Relaxed structures: NbWS3Se

The amount of P in NbWS3Se was varied, by putting it in place of one S atom (site 2 of 3) in cells of 24 and 12 atoms. In each cell the atoms and the lattice relaxed.

P substituting for S (site 2 of 3) in NbWS3Se (Pmm2), 8.33% P, relaxed in PBE+D3(BJ) (VASP):
24
Lattice="-5.6597 -3.2663 0.0141 -5.6597 3.2663 0.0141 0.0302 0 -12.0521" pbc="T T T"
W -7.533 -1.633 -12.022
Nb -10.317 0 -12.025
Nb -4.658 0 -12.033
W -7.533 1.633 -12.022
S -3.71 -1.636 -10.469
S -6.595 0 -10.494
S -0.931 0 -10.507
S -3.71 1.636 -10.469
Se -7.51 -1.632 -7.678
P -10.38 0 -7.659
Se -7.51 1.632 -7.678
S -4.731 0 -7.602
Nb -3.859 -1.659 -6.033
W -6.52 0 -6.012
W -0.814 0 -6.035
Nb -3.859 1.659 -6.033
S -10.383 0 -4.381
S -4.73 0 -4.432
Se -7.517 -1.637 -4.348
Se -7.517 1.637 -4.348
S -3.742 -1.632 -1.547
S -6.633 0 -1.502
S -0.974 0 -1.517
S -3.742 1.632 -1.547

P substituting for S (site 2 of 3) in NbWS3Se (Pmm2), 16.7% P, relaxed in PBE+D3(BJ) (VASP):
12
Lattice="0 -3.2598 0 -5.6753 0 0.0793 0.1689 0 -12.0177" pbc="T T T"
W -1.676 -1.63 -11.964
Nb -4.472 0 -11.943
S -3.507 -1.63 -10.391
S -0.716 0 -10.443
Se -1.849 -1.63 -7.649
P -4.782 0 -7.601
Nb -3.865 -1.63 -6
W -0.818 0 -6.005
Se -1.843 -1.63 -4.324
S -4.708 0 -4.345
S -3.701 -1.63 -1.494
S -0.933 0 -1.489
